Crystal record: Ti2MoCo2Si3 (Cmcm)

Ti2MoCo2Si3 was built from Ti3Co2Si3 (Cmcm; itself made from Zr3Co2Si3 by substitution) by replacing 33.3% of the Ti by Mo in an ordered pattern.

How was it computed?
The DFT code relaxed the cell in PBE, with the DFT code's soft PAW datasets, plane waves to 420 eV, Gaussian smearing of 0.1 eV. A copy was also relaxed with the machine-learned potential SevenNet-l3i5 and r2SCAN.

Computing times, on virtual CPUs of a shared Intel Xeon (Granite Rapids) server
Method | k-points | One run
PBE | 9×9×3 | 3 min on 1 CPU
r2SCAN | 9×9×3 | 2 min on 1 CPU
SevenNet-l3i5 | n/a | 1 s on 1 CPU
One run is the wall time to compute the 16-atom cell from scratch, at fixed geometry with those k-points, plus any analysis of its bands, orbitals and charges, which differs between methods.

The density of states is a broadened average over interpolated bands, and can be 20% or more from the value at the Fermi level itself. The properties listed below are for a state with no moment on Co.

What does the calculation predict?
Method | Formation energy (eV/atom) | Volume per atom (Å³) | Bulk modulus (GPa) | Density of states within 0.4 eV of E_F (states/eV per atom)
PBE | −0.698 | 13.40 | n/a | 0.57
SevenNet-l3i5 | −0.772 | 13.31 | 197 | n/a
r2SCAN | −0.671 | 13.15 | n/a | 0.48

It has no band gap in PBE, and the states at the Fermi level are mainly Ti d and Co d.

What is known of its stability?
At 0 K, SevenNet-l3i5 finds no imaginary vibration in a supercell of 64 atoms. Its PBE energy of mixing from Ti3Co2Si3 and Mo3Co2Si3 in the Cmcm structure is −55 meV/atom.

Where are the atoms?
data_Ti2MoCo2Si3
_symmetry_space_group_name_H-M 'Cmcm'
_symmetry_Int_Tables_number 63
_cell_length_a 3.746
_cell_length_b 9.458
_cell_length_c 12.099
_cell_angle_alpha 90
_cell_angle_beta 90
_cell_angle_gamma 90
loop_
_atom_site_label
_atom_site_fract_x
_atom_site_fract_y
_atom_site_fract_z
Si1 0 0.3917 0.0465
Si2 0 0.6633 0.25
Ti1 0 0.0729 0.1182
Mo1 0 0.3632 0.25
Co1 0 0.2205 0.5815